Computed properties of PbSiC3 (R3m)

PbSiC3 was derived from GeSiC3 (R3m; itself made from C by substitution) by replacing Ge by Pb.

VASP relaxed the cell in r2SCAN+rVV10, with PBE PAW potentials (C, Si, Pb_d), a 520 eV cutoff, Gaussian smearing of 0.1 eV.

Computing times, on virtual CPUs of a shared Intel Xeon server
Method | k-points | One run
r2SCAN+rVV10 (VASP) | 12×12×12 | 4 min on 6 CPUs
rMS-RPBEl (VASP) | 12×12×12 | 4.5 min on 4 CPUs
rSCAN (VASP) | 12×12×12 | 8.9 min on 2 CPUs
One run is the wall time to compute the 10-atom cell from scratch, at fixed geometry with those k-points, plus any analysis of its bands, orbitals and charges, which differs between methods.

A machine-learned potential finds that this structure, once disturbed, distorts and gains at least 471 meV per atom. The formation energy's elemental references include diamond-cubic C. The density of states is a broadened average over interpolated bands, and can be 20% or more from the value at the Fermi level itself.

The crystal is trigonal (R3m). Its primitive cell in POSCAR format:
PbSiC3
1.0
1.4468 2.506 0
-1.4468 2.506 0
0 -1.6707 17.2429
C Si Pb
6 2 2
Direct
0.9701 0.9701 0.9104
0.6278 0.6278 0.8833
0.598 0.598 0.7939
0.255 0.255 0.7649
0.8729 0.8729 0.6187
0.4511 0.4511 0.3532
0.2178 0.2178 0.6535
0.4156 0.4156 0.2467
0.8256 0.8256 0.4769
0.0162 0.0162 0.0486

In r2SCAN+rVV10 it is unstable against its elements.

Formation energy (eV/atom): r2SCAN+rVV10 gives 1.153
Volume per atom (Å³): r2SCAN+rVV10 gives 12.50
Density of states at E_F (states/eV per atom): r2SCAN+rVV10 gives 0.25

It has no band gap in r2SCAN+rVV10.